Relaxed structures: Nb6VAl

In Nb6VAl, one V atom in 4 was replaced by Mo or Hf. All runs used one cell of 32 atoms, in which the atoms and the lattice relaxed.

Nb6VAl (Pm-3), relaxed in PBEsol (our DFT code):
{"group": "Pm-3", "cell": {"a": 5.127}, "sites": [["Al", "1b", 0.5, 0.5, 0.5], ["Nb", "6g", 0, 0.2452, 0.5], ["V", "1a", 0, 0, 0]]}

Nb6VAl (Pm-3), relaxed in r2SCAN-L (VASP):
{"group": "Pm-3", "cell": {"a": 5.176}, "sites": [["Al", "1b", 0.5, 0.5, 0.5], ["Nb", "6g", 0, 0.2457, 0.5], ["V", "1a", 0, 0, 0]]}

Nb6VAl (Pm-3), relaxed in r2SCAN+rVV10 (our DFT code):
{"group": "Pm-3", "cell": {"a": 5.156}, "sites": [["Al", "1b", 0.5, 0.5, 0.5], ["Nb", "6g", 0, 0.2454, 0.5], ["V", "1a", 0, 0, 0]]}

Nb6VAl (Pm-3), relaxed in HSE06 (our DFT code):
{"group": "Pm-3", "cell": {"a": 5.149}, "sites": [["Al", "1b", 0.5, 0.5, 0.5], ["Nb", "6g", 0, 0.244, 0.5], ["V", "1a", 0, 0, 0]]}

Nb6VAl (Pm-3), relaxed in HSEsol (our DFT code):
{"group": "Pm-3", "cell": {"a": 5.115}, "sites": [["Al", "1b", 0.5, 0.5, 0.5], ["Nb", "6g", 0, 0.2438, 0.5], ["V", "1a", 0, 0, 0]]}

Mo substituting for V in Nb6VAl (Pm-3), 1 in 4, relaxed in r2SCAN (our DFT code):
{"group": "Im-3", "cell": {"a": 10.351}, "sites": [["Al", "8c", 0.25, 0.25, 0.25], ["Mo", "2a", 0, 0, 0], ["Nb", "24g", 0, 0.1223, 0.2517], ["Nb", "24g", 0, 0.3773, 0.25], ["V", "6b", 0, 0, 0.5]]}

Mo substituting for V in Nb6VAl (Pm-3), 1 in 4, relaxed in PBEsol (our DFT code):
{"group": "Im-3", "cell": {"a": 10.267}, "sites": [["Al", "8c", 0.25, 0.25, 0.25], ["Mo", "2a", 0, 0, 0], ["Nb", "24g", 0, 0.1224, 0.2517], ["Nb", "24g", 0, 0.3773, 0.2499], ["V", "6b", 0, 0, 0.5]]}

Mo substituting for V in Nb6VAl (Pm-3), 1 in 4, relaxed in r2SCAN-L (VASP):
{"group": "Im-3", "cell": {"a": 10.363}, "sites": [["Al", "8c", 0.25, 0.25, 0.25], ["Mo", "2a", 0, 0, 0], ["Nb", "24g", 0, 0.1227, 0.2518], ["Nb", "24g", 0, 0.377, 0.2499], ["V", "6b", 0, 0, 0.5]]}

Mo substituting for V in Nb6VAl (Pm-3), 1 in 4, relaxed in r2SCAN+rVV10 (our DFT code):
{"group": "Im-3", "cell": {"a": 10.324}, "sites": [["Al", "8c", 0.25, 0.25, 0.25], ["Mo", "2a", 0, 0, 0], ["Nb", "24g", 0, 0.1224, 0.252], ["Nb", "24g", 0, 0.3771, 0.25], ["V", "6b", 0, 0, 0.5]]}

Mo substituting for V in Nb6VAl (Pm-3), 1 in 4, relaxed in HSE06 (our DFT code):
{"group": "Im-3", "cell": {"a": 10.309}, "sites": [["Al", "8c", 0.25, 0.25, 0.25], ["Mo", "2a", 0, 0, 0], ["Nb", "24g", 0, 0.1214, 0.2521], ["Nb", "24g", 0, 0.3775, 0.251], ["V", "6b", 0, 0, 0.5]]}

Hf substituting for V in Nb6VAl (Pm-3), 1 in 4, relaxed in r2SCAN (our DFT code):
{"group": "Im-3", "cell": {"a": 10.391}, "sites": [["Al", "8c", 0.25, 0.25, 0.25], ["Hf", "2a", 0, 0, 0], ["Nb", "24g", 0, 0.1235, 0.2573], ["Nb", "24g", 0, 0.377, 0.2511], ["V", "6b", 0, 0, 0.5]]}

Hf substituting for V in Nb6VAl (Pm-3), 1 in 4, relaxed in PBEsol (our DFT code):
{"group": "Im-3", "cell": {"a": 10.304}, "sites": [["Al", "8c", 0.25, 0.25, 0.25], ["Hf", "2a", 0, 0, 0], ["Nb", "24g", 0, 0.1237, 0.2571], ["Nb", "24g", 0, 0.3769, 0.2508], ["V", "6b", 0, 0, 0.5]]}

Hf substituting for V in Nb6VAl (Pm-3), 1 in 4, relaxed in r2SCAN-L (VASP):
{"group": "Im-3", "cell": {"a": 10.402}, "sites": [["Al", "8c", 0.25, 0.25, 0.25], ["Hf", "2a", 0, 0, 0], ["Nb", "24g", 0, 0.1239, 0.2571], ["Nb", "24g", 0, 0.3768, 0.2509], ["V", "6b", 0, 0, 0.5]]}

Hf substituting for V in Nb6VAl (Pm-3), 1 in 4, relaxed in r2SCAN+rVV10 (our DFT code):
{"group": "Im-3", "cell": {"a": 10.363}, "sites": [["Al", "8c", 0.25, 0.25, 0.25], ["Hf", "2a", 0, 0, 0], ["Nb", "24g", 0, 0.1236, 0.2574], ["Nb", "24g", 0, 0.3768, 0.2511], ["V", "6b", 0, 0, 0.5]]}

Hf substituting for V in Nb6VAl (Pm-3), 1 in 4, relaxed in HSE06 (our DFT code):
{"group": "Im-3", "cell": {"a": 10.357}, "sites": [["Al", "8c", 0.25, 0.25, 0.25], ["Hf", "2a", 0, 0, 0], ["Nb", "24g", 0, 0.1223, 0.2594], ["Nb", "24g", 0, 0.3767, 0.2526], ["V", "6b", 0, 0, 0.5]]}

Hf substituting for V in Nb6VAl (Pm-3), 1 in 4, relaxed in HSEsol (our DFT code):
{"group": "Im-3", "cell": {"a": 10.286}, "sites": [["Al", "8c", 0.25, 0.25, 0.25], ["Hf", "2a", 0, 0, 0], ["Nb", "24g", 0, 0.1223, 0.2591], ["Nb", "24g", 0, 0.3768, 0.2523], ["V", "6b", 0, 0, 0.5]]}
